Relaxed structures: MnGeCl4

One point defect at a time was put into MnGeCl4: Mn vacancy; Ge-on-Mn antisite; Cl-on-Ge antisite. The perfect cell has 36 atoms. Its lattice was held, and the atoms relaxed.

A neutral Mn vacancy in MnGeCl4 (C2/m), 36-atom cell, spin-polarized, relaxed in r2SCAN+rVV10:
{"group": "C2/m", "cell": {"a": 15.965, "b": 11.253, "c": 11.793, "beta": 125.54}, "sites": [["Cl", "4i", 0.0123, 0.5, 0.1398], ["Cl", "4i", 0.087, 0, 0.6796], ["Cl", "4i", 0.1512, 0.5, 0.4988], ["Cl", "4i", 0.1897, 0, 0.0962], ["Cl", "8j", 0.0297, 0.206, 0.1576], ["Cl", "8j", 0.0834, 0.3325, 0.684], ["Cl", "8j", 0.1529, 0.1573, 0.4979], ["Cl", "8j", 0.1964, 0.3255, 0.1025], ["Ge", "4i", 0.2374, 0, 0.6727], ["Ge", "8j", 0.235, 0.1627, 0.2624], ["Mn", "2d", 0, 0.5, 0.5], ["Mn", "4g", 0, 0.3415, 0], ["Mn", "4h", 0, 0.1744, 0.5]]}

A neutral Mn vacancy in MnGeCl4 (C2/m), 36-atom cell, spin-polarized, relaxed in rVV10:
{"group": "C2/m", "cell": {"a": 15.983, "b": 11.405, "c": 11.702, "beta": 124.67}, "sites": [["Cl", "4i", 0.0236, 0.5, 0.1491], ["Cl", "4i", 0.0763, 0, 0.6843], ["Cl", "4i", 0.1604, 0.5, 0.5145], ["Cl", "4i", 0.1895, 0, 0.0886], ["Cl", "8j", 0.0337, 0.2075, 0.1615], ["Cl", "8j", 0.077, 0.3346, 0.6851], ["Cl", "8j", 0.1581, 0.1628, 0.5112], ["Cl", "8j", 0.1963, 0.3339, 0.0905], ["Ge", "4i", 0.24, 0, 0.7047], ["Ge", "8j", 0.2397, 0.1626, 0.2622], ["Mn", "2d", 0, 0.5, 0.5], ["Mn", "4g", 0, 0.3408, 0], ["Mn", "4h", 0, 0.1742, 0.5]]}

A neutral Ge-on-Mn antisite in MnGeCl4 (C2/m), 36-atom cell, spin-polarized, relaxed in r2SCAN+rVV10:
{"group": "C2/m", "cell": {"a": 15.965, "b": 11.253, "c": 11.793, "beta": 125.54}, "sites": [["Cl", "4i", 0.0416, 0.5, 0.1685], ["Cl", "4i", 0.072, 0, 0.683], ["Cl", "4i", 0.1659, 0.5, 0.528], ["Cl", "4i", 0.1974, 0, 0.0828], ["Cl", "8j", 0.0409, 0.1779, 0.1722], ["Cl", "8j", 0.073, 0.3337, 0.6829], ["Cl", "8j", 0.1655, 0.1701, 0.5282], ["Cl", "8j", 0.1917, 0.3365, 0.0824], ["Ge", "2a", 0, 0, 0], ["Ge", "4i", 0.2467, 0.5, 0.2651], ["Ge", "8j", 0.2487, 0.3328, 0.7281], ["Mn", "2d", 0, 0.5, 0.5], ["Mn", "4g", 0, 0.3351, 0], ["Mn", "4h", 0, 0.1651, 0.5]]}

A neutral Ge-on-Mn antisite in MnGeCl4 (C2/m), 36-atom cell, spin-polarized, relaxed in rVV10:
{"group": "C2/m", "cell": {"a": 15.983, "b": 11.405, "c": 11.702, "beta": 124.67}, "sites": [["Cl", "4i", 0.0509, 0.5, 0.1753], ["Cl", "4i", 0.0616, 0, 0.6811], ["Cl", "4i", 0.1725, 0.5, 0.5396], ["Cl", "4i", 0.1931, 0, 0.0659], ["Cl", "8j", 0.0516, 0.178, 0.1805], ["Cl", "8j", 0.0626, 0.3332, 0.6804], ["Cl", "8j", 0.1729, 0.1666, 0.541], ["Cl", "8j", 0.1841, 0.3337, 0.0624], ["Ge", "2a", 0, 0, 0], ["Ge", "4i", 0.2486, 0.5, 0.2554], ["Ge", "8j", 0.2488, 0.3324, 0.7404], ["Mn", "2d", 0, 0.5, 0.5], ["Mn", "4g", 0, 0.3352, 0], ["Mn", "4h", 0, 0.1655, 0.5]]}

A neutral Cl-on-Ge antisite in MnGeCl4 (C2/m), 36-atom cell, spin-polarized, relaxed in r2SCAN+rVV10:
{"group": "C2/m", "cell": {"a": 15.965, "b": 11.253, "c": 11.793, "beta": 125.54}, "sites": [["Cl", "2b", 0, 0.5, 0], ["Cl", "4i", 0.0641, 0, 0.1763], ["Cl", "4i", 0.0677, 0.5, 0.6957], ["Cl", "4i", 0.1839, 0, 0.5516], ["Cl", "4i", 0.2053, 0.5, 0.1063], ["Cl", "8j", 0.0824, 0.1667, 0.699], ["Cl", "8j", 0.0982, 0.3049, 0.2416], ["Cl", "8j", 0.1904, 0.3426, 0.5766], ["Cl", "8j", 0.1921, 0.1712, 0.0701], ["Ge", "2c", 0, 0, 0.5], ["Ge", "4g", 0, 0.1837, 0], ["Ge", "4h", 0, 0.3408, 0.5], ["Mn", "4i", 0.2421, 0, 0.232], ["Mn", "8j", 0.2493, 0.1687, 0.7352]]}
